Crystal record: Be2ZnS2Se (Cmc21)

This crystal was built from Cd2HgS2Se (Cmc21) by replacing Hg by Zn, then replacing Cd by Be.

Structure relaxed by r2SCAN in the program VASP. Also run on that structure: the hybrid HSE06 (VASP). Relaxed separately: PBEsol (VASP).

Computing times, on virtual CPUs of a shared Intel Xeon server
Method | k-points | One run
r2SCAN (VASP) | 4×4×4 | not given
r2SCAN (GPAW) | 4×4×4 | 12 min on 2 CPUs
PBEsol (VASP) | 4×4×4 | not given
GLLB-SC (GPAW) | 4×4×4 | 3 min on 2 CPUs
MS0 (VASP) | 4×4×4 | not given
r2SCANh (VASP) | 2×2×2 | not given
HSE06 (VASP) | 2×2×2 | not given
One run is the wall time to compute the 12-atom cell from scratch, at fixed geometry with those k-points, plus any analysis of its bands, orbitals and charges, which differs between methods.

The formation energy's elemental references include the S8 molecule.

The crystal is orthorhombic (Cmc21). Its primitive cell in extended XYZ format, in Å:
12
Lattice="5.4711 -3.1293 0 5.4711 3.1293 0 0 0 5.9253" pbc="T T T"
S 7.457 0.967 5.199
S 3.485 -0.967 2.237
S 3.485 0.967 5.199
S 7.457 -0.967 2.237
Se 5.471 1.909 2.416
Se 5.471 -1.909 5.378
Be 7.407 0.981 3.061
Be 3.535 -0.981 0.098
Be 3.535 0.981 3.061
Be 7.407 -0.981 0.098
Zn 5.471 1.973 5.916
Zn 5.471 -1.973 2.953

Be has 3 S at 2.12 to 2.14 and 1 Se at 2.24 Å; Zn has 2 S at 2.34 and 2 Se at 2.43 to 2.44 Å.

At 0 K, the machine-learned potential MACE-MPA-0 finds no imaginary vibration at the zone centre.

Property | r2SCAN | HSE06 | PBEsol
Band gap (eV) | 3.53 | 4.13 | 2.94
Formation energy (eV/atom) | −1.050 | n/a | −0.908
Volume per atom (Å³) | 16.91 | n/a | 16.58
Harmonic-mean electron mass (m_e) | 0.418 | n/a | 0.414
Harmonic-mean hole mass (m_e) | 0.49 | n/a | 0.46

In r2SCAN the gap is indirect; the valence edge is mainly S p and Se p.